Relaxed structures: Ge7Si

In Ge7Si, every Si atom was replaced by C or Sn. Each began in the structure of Ge7Si, and the atoms and the lattice relaxed within its symmetry.

Ge7Si (P3m1), relaxed in optB88-vdW (SIESTA):
{"group": "P3m1", "cell": {"a": 4.072, "c": 13.38}, "sites": [["Ge", "1a", 0, 0, 0.3407], ["Ge", "1b", "1/3", "2/3", 0.0966], ["Ge", "1b", "1/3", "2/3", 0.4049], ["Ge", "1b", "1/3", "2/3", 0.592], ["Ge", "1b", "1/3", "2/3", 0.909], ["Ge", "1c", "2/3", "1/3", 0.6557], ["Ge", "1c", "2/3", "1/3", 0.8452], ["Si", "1a", 0, 0, 0.1559]]}

Ge7C (P3m1), relaxed in PBEsol (GPAW):
{"group": "P3m1", "cell": {"a": 3.83, "c": 12.684}, "sites": [["C", "1a", 0, 0, 0.1587], ["Ge", "1a", 0, 0, 0.3177], ["Ge", "1b", "1/3", "2/3", 0.116], ["Ge", "1b", "1/3", "2/3", 0.3929], ["Ge", "1b", "1/3", "2/3", 0.5844], ["Ge", "1b", "1/3", "2/3", 0.9224], ["Ge", "1c", "2/3", "1/3", 0.6571], ["Ge", "1c", "2/3", "1/3", 0.8508]]}

Ge7C (P3m1), relaxed in optB88-vdW (SIESTA):
{"group": "P3m1", "cell": {"a": 3.927, "c": 12.934}, "sites": [["C", "1a", 0, 0, 0.1597], ["Ge", "1a", 0, 0, 0.3187], ["Ge", "1b", "1/3", "2/3", 0.1151], ["Ge", "1b", "1/3", "2/3", 0.393], ["Ge", "1b", "1/3", "2/3", 0.5848], ["Ge", "1b", "1/3", "2/3", 0.9213], ["Ge", "1c", "2/3", "1/3", 0.6565], ["Ge", "1c", "2/3", "1/3", 0.8511]]}

Ge7Sn (P3m1), relaxed in PBEsol (GPAW):
{"group": "P3m1", "cell": {"a": 4.089, "c": 13.437}, "sites": [["Ge", "1a", 0, 0, 0.3544], ["Ge", "1b", "1/3", "2/3", 0.082], ["Ge", "1b", "1/3", "2/3", 0.4135], ["Ge", "1b", "1/3", "2/3", 0.5966], ["Ge", "1b", "1/3", "2/3", 0.8999], ["Ge", "1c", "2/3", "1/3", 0.6557], ["Ge", "1c", "2/3", "1/3", 0.8408], ["Sn", "1a", 0, 0, 0.1571]]}

Ge7Sn (P3m1), relaxed in optB88-vdW (SIESTA):
{"group": "P3m1", "cell": {"a": 4.186, "c": 13.746}, "sites": [["Ge", "1a", 0, 0, 0.3543], ["Ge", "1b", "1/3", "2/3", 0.0821], ["Ge", "1b", "1/3", "2/3", 0.4133], ["Ge", "1b", "1/3", "2/3", 0.5965], ["Ge", "1b", "1/3", "2/3", 0.9003], ["Ge", "1c", "2/3", "1/3", 0.6558], ["Ge", "1c", "2/3", "1/3", 0.8411], ["Sn", "1a", 0, 0, 0.1566]]}
